Crystal record: AgCd2InSe4 (Cm)

AgCd2InSe4 was modelled from AgZn2InSe4 (Cm; itself made from CdZnTe2 by substitution) by replacing Zn by Cd.

Method
PBE: plane-wave DFT, gave the structure
MACE-MPA-0: machine-learned potential, relaxed for itself

Computing times, on virtual CPUs of a shared Intel Xeon (Granite Rapids) server
Method | k-points | One run
PBE | 6×6×4 | 4.9 min on 1 CPU
MACE-MPA-0 | n/a | under 1 s on 1 CPU
One run is the wall time to compute the 8-atom cell from scratch, at fixed geometry with those k-points, plus any analysis of its bands, orbitals and charges, which differs between methods.

Properties
Formation energy (eV/atom): PBE gives −0.511, MACE-MPA-0 gives −0.521
Volume per atom (Å³): PBE gives 29.43, MACE-MPA-0 gives 29.77
Bulk modulus (GPa): MACE-MPA-0 gives 39

It has no band gap in PBE.

Stability
At 0 K, MACE-MPA-0 finds no imaginary vibration in a supercell of 64 atoms.

Structure
The crystal is monoclinic (Cm). Its primitive cell in fractional coordinates:
a, b, c = 7.546, 7.546, 7.59 Å; α, β, γ = 99.01°, 99.01°, 33.51°
Cd 0.2505 0.2505 0.7451
Cd 0.7494 0.7494 0.2557
Se 0.8169 0.8169 0.94
Se 0.0641 0.0641 0.686
Se 0.3109 0.3109 0.4346
Se 0.5581 0.5581 0.1882
Ag 0.4964 0.4964 0.5114
In 0.0037 0.0037 0.9888

Cd has 4 Se at 2.64 to 2.73 Å; In has 4 Se at 2.59 to 2.69 Å; Ag has 4 Se at 2.65 to 2.74 Å.